Relaxed structures: RuCo3Si8

In RuCo3Si8, every Ru atom was replaced by Ni, Mo, Pd or Ir. Each began in the structure of RuCo3Si8, and the atoms and the lattice relaxed within its symmetry.

RuCo3Si8 (Cmmm), unstable to distortion according to a learned potential, relaxed in LDA:
{"group": "Cmmm", "cell": {"a": 7.536, "b": 10.882, "c": 3.745}, "sites": [["Co", "2c", 0, 0.5, 0.5], ["Co", "4e", 0.25, 0.25, 0], ["Ru", "2d", 0, 0, 0.5], ["Si", "4i", 0, 0.1368, 0], ["Si", "4i", 0, 0.3753, 0], ["Si", "8q", 0.2407, 0.3704, 0.5]]}

NiCo3Si8 (Cmmm), relaxed in LDA:
{"group": "Cmmm", "cell": {"a": 7.484, "b": 10.567, "c": 3.73}, "sites": [["Co", "2c", 0, 0.5, 0.5], ["Co", "4e", 0.25, 0.25, 0], ["Ni", "2d", 0, 0, 0.5], ["Si", "4i", 0, 0.128, 0], ["Si", "4i", 0, 0.3752, 0], ["Si", "8q", 0.2465, 0.3743, 0.5]]}
